Crystal record: NbZn2Mg (P4/mmm)

NbZn2Mg was derived from NbZn2Al (P4/mmm) by replacing Al by Mg.

How was it computed?
The geometry is from r2SCAN (our DFT code, 500 eV cutoff) under symmetry constraints. Values from PBEsol (our DFT code) follow a separate relaxation.

Computing times, on virtual CPUs of a shared AMD EPYC server
Method | k-points | One run
r2SCAN (our DFT code) | 10×10×10 | 22 s on 1 CPU
PBEsol (our DFT code) | 10×10×10 | 20 s on 1 CPU
rMS-RPBEl (VASP) | 10×10×10 | not given
MS2 (GPAW) | 10×10×10 | not given
HSE06 (our DFT code) | 8×8×8 | 43 s on 2 CPUs
One run is the wall time to compute the 4-atom cell from scratch, at fixed geometry with those k-points, plus any analysis of its bands, orbitals and charges, which differs between methods.

The plasma energy is the unscreened one, from the bands' slopes on the Fermi surface, which was sampled on a fine grid of its own, and not on the k-mesh. It is not the plasmon's energy, which is shifted by transitions between bands. Among metals that have been measured, Drude fits to optical data mostly come within 10% of such values for simple and noble metals. They are up to about 40% lower for transition metals and their compounds, and lower still for strongly correlated ones. The mean over directions is a root mean square. The resistivity is only the part that phonons cause in a perfect, ordered crystal, by the Boltzmann equation with harmonic phonons and no thermal expansion. In tests, half of 74 compounds measured 1.1 to 2 times r2SCAN's value, or 1.2 to 2.1 times PBEsol's, in part from their defects. A quarter measured more, carbides often several times as much, and a few about a third less than was computed. The mean over directions is the inverse of the mean conductivity, and is near a polycrystal's value.

Where are the atoms?
Tetragonal, P4/mmm (No. 123), with a = 4.096 Å, c = 3.827 Å
Mg 1c (1/2, 1/2, 0)
Zn 2e (0, 1/2, 1/2)
Nb 1a (0, 0, 0)

What does the calculation predict?
Formation energy (eV/atom): r2SCAN gives −0.078, PBEsol gives −0.054
Volume per atom (Å³): r2SCAN gives 16.05, PBEsol gives 15.77
Resistivity from phonons at 300 K (mean over directions), in μΩ cm: r2SCAN gives 15.2, PBEsol gives 13.6
Drude plasma energy (mean over directions), in eV: r2SCAN gives 4.28, PBEsol gives 4.29

It has no band gap in r2SCAN, and the states at the Fermi level are mainly Nb d. It has none in HSE06 either. Local-orbital optB88-vdW in the program CP2K has no result, as it failed a test of convergence.

What is known of its stability?
At 0 K, r2SCAN finds no imaginary vibration in a supercell of 108 atoms.